Relaxed structures: ZnCd5S2Te4

Superlattices of ZnCd5S2Te4 and ZnCd5Se2Te4 were built with (0001) interfaces. Each has n planes of S and then n of Se, and n was varied. Indices refer to the conventional cell of the ordered crystal (P3m1). Each stands free: its atoms and lattice relaxed, so the two kinds of layer share one in-plane lattice. The two pure crystals are given unstrained, in the same structure.

ZnCd5SeSTe4 (P3m1), 1 + 1 superlattice, relaxed in PBEsol (VASP):
{"group": "P3m1", "cell": {"a": 4.408, "c": 21.742}, "sites": [["Cd", "1b", "1/3", "2/3", 0.6674], ["Cd", "1b", "1/3", "2/3", 0.9919], ["Cd", "1c", "2/3", "1/3", 0.1714], ["Cd", "1c", "2/3", "1/3", 0.4882], ["Cd", "1c", "2/3", "1/3", 0.8459], ["S", "1c", "2/3", "1/3", 0.9619], ["Se", "1b", "1/3", "2/3", 0.4507], ["Te", "1b", "1/3", "2/3", 0.1213], ["Te", "1b", "1/3", "2/3", 0.7958], ["Te", "1c", "2/3", "1/3", 0.3002], ["Te", "1c", "2/3", "1/3", 0.6174], ["Zn", "1b", "1/3", "2/3", 0.3379]]}

ZnCd5SeSTe4 (P3m1), 2 + 2 superlattice, relaxed in r2SCAN (VASP):
{"group": "P3m1", "cell": {"a": 4.451, "c": 43.842}, "sites": [["Cd", "1b", "1/3", "2/3", 0.3321], ["Cd", "1b", "1/3", "2/3", 0.5004], ["Cd", "1b", "1/3", "2/3", 0.8319], ["Cd", "1b", "1/3", "2/3", 0.9945], ["Cd", "1c", "2/3", "1/3", 0.0843], ["Cd", "1c", "2/3", "1/3", 0.2426], ["Cd", "1c", "2/3", "1/3", 0.4214], ["Cd", "1c", "2/3", "1/3", 0.5901], ["Cd", "1c", "2/3", "1/3", 0.7423], ["Cd", "1c", "2/3", "1/3", 0.9213], ["S", "1b", "1/3", "2/3", 0.7272], ["S", "1c", "2/3", "1/3", 0.9794], ["Se", "1b", "1/3", "2/3", 0.224], ["Se", "1c", "2/3", "1/3", 0.4819], ["Te", "1b", "1/3", "2/3", 0.0593], ["Te", "1b", "1/3", "2/3", 0.3965], ["Te", "1b", "1/3", "2/3", 0.5651], ["Te", "1b", "1/3", "2/3", 0.8963], ["Te", "1c", "2/3", "1/3", 0.1489], ["Te", "1c", "2/3", "1/3", 0.3072], ["Te", "1c", "2/3", "1/3", 0.6546], ["Te", "1c", "2/3", "1/3", 0.807], ["Zn", "1b", "1/3", "2/3", 0.1679], ["Zn", "1b", "1/3", "2/3", 0.6739]]}

ZnCd5SeSTe4 (P3m1), 2 + 2 superlattice, relaxed in PBEsol (VASP):
{"group": "P3m1", "cell": {"a": 4.411, "c": 43.449}, "sites": [["Cd", "1b", "1/3", "2/3", 0.3322], ["Cd", "1b", "1/3", "2/3", 0.5005], ["Cd", "1b", "1/3", "2/3", 0.8321], ["Cd", "1b", "1/3", "2/3", 0.9944], ["Cd", "1c", "2/3", "1/3", 0.0841], ["Cd", "1c", "2/3", "1/3", 0.2425], ["Cd", "1c", "2/3", "1/3", 0.4213], ["Cd", "1c", "2/3", "1/3", 0.5902], ["Cd", "1c", "2/3", "1/3", 0.7424], ["Cd", "1c", "2/3", "1/3", 0.9214], ["S", "1b", "1/3", "2/3", 0.7275], ["S", "1c", "2/3", "1/3", 0.9794], ["Se", "1b", "1/3", "2/3", 0.2238], ["Se", "1c", "2/3", "1/3", 0.4819], ["Te", "1b", "1/3", "2/3", 0.0591], ["Te", "1b", "1/3", "2/3", 0.3964], ["Te", "1b", "1/3", "2/3", 0.5652], ["Te", "1b", "1/3", "2/3", 0.8964], ["Te", "1c", "2/3", "1/3", 0.1486], ["Te", "1c", "2/3", "1/3", 0.3072], ["Te", "1c", "2/3", "1/3", 0.6547], ["Te", "1c", "2/3", "1/3", 0.8072], ["Zn", "1b", "1/3", "2/3", 0.1674], ["Zn", "1b", "1/3", "2/3", 0.6739]]}

ZnCd5Se2Te4 (P3m1), relaxed in r2SCAN (VASP):
{"group": "P3m1", "cell": {"a": 4.478, "c": 22.086}, "sites": [["Cd", "1b", "1/3", "2/3", 0.6642], ["Cd", "1b", "1/3", "2/3", 0.9968], ["Cd", "1c", "2/3", "1/3", 0.1741], ["Cd", "1c", "2/3", "1/3", 0.4872], ["Cd", "1c", "2/3", "1/3", 0.8405], ["Se", "1b", "1/3", "2/3", 0.4511], ["Se", "1c", "2/3", "1/3", 0.9608], ["Te", "1b", "1/3", "2/3", 0.1254], ["Te", "1b", "1/3", "2/3", 0.7921], ["Te", "1c", "2/3", "1/3", 0.3025], ["Te", "1c", "2/3", "1/3", 0.6157], ["Zn", "1b", "1/3", "2/3", 0.3396]]}

ZnCd5Se2Te4 (P3m1), relaxed in PBEsol (VASP):
{"group": "P3m1", "cell": {"a": 4.439, "c": 21.888}, "sites": [["Cd", "1b", "1/3", "2/3", 0.6644], ["Cd", "1b", "1/3", "2/3", 0.997], ["Cd", "1c", "2/3", "1/3", 0.1741], ["Cd", "1c", "2/3", "1/3", 0.4874], ["Cd", "1c", "2/3", "1/3", 0.8405], ["Se", "1b", "1/3", "2/3", 0.4511], ["Se", "1c", "2/3", "1/3", 0.9609], ["Te", "1b", "1/3", "2/3", 0.1254], ["Te", "1b", "1/3", "2/3", 0.7921], ["Te", "1c", "2/3", "1/3", 0.3022], ["Te", "1c", "2/3", "1/3", 0.6158], ["Zn", "1b", "1/3", "2/3", 0.339]]}
